Relaxed structures: Cu2InGaO4

One point defect at a time was put into Cu2InGaO4: Ga vacancy; O interstitial; In interstitial. The perfect cell has 32 atoms. Its lattice was held, and the atoms relaxed.

A neutral O interstitial in Cu2InGaO4 (P-3m1), 32-atom cell, spin-polarized, relaxed in PBEsol (VASP):
{"group": "P3m1", "cell": {"a": 6.275, "c": 11.544}, "sites": [["Cu", "1b", "1/3", "2/3", 0.7646], ["Cu", "1c", "2/3", "1/3", 0.2501], ["Cu", "3d", 0.1549, 0.3098, 0.2476], ["Cu", "3d", 0.3551, 0.1776, 0.7666], ["Ga", "1a", 0, 0, 0.9832], ["Ga", "3d", 0.0008, 0.5004, 0.0128], ["In", "1a", 0, 0, 0.5218], ["In", "3d", 0.0014, 0.5007, 0.5016], ["O", "1a", 0, 0, 0.7796], ["O", "1b", "1/3", "2/3", 0.6054], ["O", "1b", "1/3", "2/3", 0.9232], ["O", "1c", "2/3", "1/3", 0.0948], ["O", "1c", "2/3", "1/3", 0.406], ["O", "3d", 0.1613, 0.3225, 0.4077], ["O", "3d", 0.165, 0.33, 0.0879], ["O", "3d", 0.3488, 0.1744, 0.606], ["O", "3d", 0.3544, 0.1772, 0.9268]]}

A neutral In interstitial in Cu2InGaO4 (P-3m1), 32-atom cell, relaxed in PBEsol (VASP):
{"group": "P3", "cell": {"a": 6.275, "c": 11.544}, "sites": [["Cu", "1a", 0, 0, 0.7572], ["Cu", "1b", "1/3", "2/3", 0.2391], ["Cu", "3d", 0.0164, 0.5032, 0.7566], ["Cu", "3d", 0.4356, 0.3032, 0.2388], ["Ga", "1c", "2/3", "1/3", 0.9917], ["Ga", "3d", 0.1667, 0.8317, 0.9942], ["In", "1a", 0, 0, 0.2438], ["In", "1c", "2/3", "1/3", 0.5084], ["In", "3d", 0.1617, 0.3333, 0.4999], ["O", "1a", 0, 0, 0.5993], ["O", "1a", 0, 0, 0.9159], ["O", "1b", "1/3", "2/3", 0.0811], ["O", "1b", "1/3", "2/3", 0.3967], ["O", "3d", 0.0047, 0.4959, 0.9139], ["O", "3d", 0.0063, 0.5055, 0.5998], ["O", "3d", 0.3415, 0.1842, 0.0776], ["O", "3d", 0.3424, 0.1823, 0.4001]]}
